Computed properties of Rb2GeBr4 (I4/mmm)

This crystal was modelled from Cs2GeBr4 (I4/mmm) by replacing Cs by Rb.

Method
Structure relaxed by PBEsol in the program GPAW. Relaxed separately: the hybrid HSE06 (VASP), the machine-learned potential PET-MAD-S 1.6 and r2SCAN (VASP).

Computing times, on virtual CPUs of a shared AMD EPYC server
Method | k-points | One run
PBEsol (GPAW) | 4×4×4 | 2.5 min on 2 CPUs
r2SCAN (VASP) | 4×4×4 | not given
MS0 (VASP) | 4×4×4 | not given
PBE0 (VASP) | 3×3×3 | not given
HSE06 (VASP) | 3×3×3 | not given
PET-MAD-S 1.6 | n/a | under 1 s on 1 CPU
One run is the wall time to compute the 7-atom cell from scratch, at fixed geometry with those k-points, plus any analysis of its bands, orbitals and charges, which differs between methods. Semilocal runs correct the energies, forces and stresses of PBE0 (VASP) and HSE06 (VASP) for a coarse k-mesh, and a single run's time leaves them out.

A machine-learned potential finds that this structure, once disturbed, distorts and gains at least 6 meV per atom. The formation energy's elemental references include the Br2 molecule. The HSE06 k-mesh is coarse, which can put its gap about 0.05 eV off.

Structure
Tetragonal, I4/mmm (No. 139), with a = 5.442 Å, c = 16.984 Å
Ge 2a (0, 0, 0)
Br 4c (0, 1/2, 0), 4e (0, 0, 0.1628)
Rb 4e (0, 0, 0.3610)

Ge has 6 Br at 2.72 to 2.76 Å.

Properties
Property | PBEsol | HSE06 | PET-MAD-S 1.6 | r2SCAN
Band gap (eV) | 1.04 | 1.74 | n/a | 1.36
Formation energy (eV/atom) | −1.397 | −1.386 | −1.521 | −1.504
Volume per atom (Å³) | 35.93 | 37.53 | 36.67 | 37.04
Bulk modulus (GPa) | 19 | n/a | 18 | 18
Harmonic-mean electron mass (m_e) | 0.169 | 0.209 | n/a | 0.196
Harmonic-mean hole mass (m_e) | 0.14 | 0.17 | n/a | 0.16
Shear modulus (GPa) | 8 | n/a | 8 | 8
Debye temperature from elasticity (K) | 147 | n/a | 148 | 150
Highest TO phonon at Γ (cm⁻¹) | 130 | n/a | 125 | 127

In PBEsol the gap is direct; the valence edge is mainly Br p and Ge s; the conduction edge is mainly Ge p.

Stability
At 0 K, PBEsol finds no imaginary vibration at the zone centre, though local-orbital WC in the program SIESTA finds a vibration that is very soft or unstable.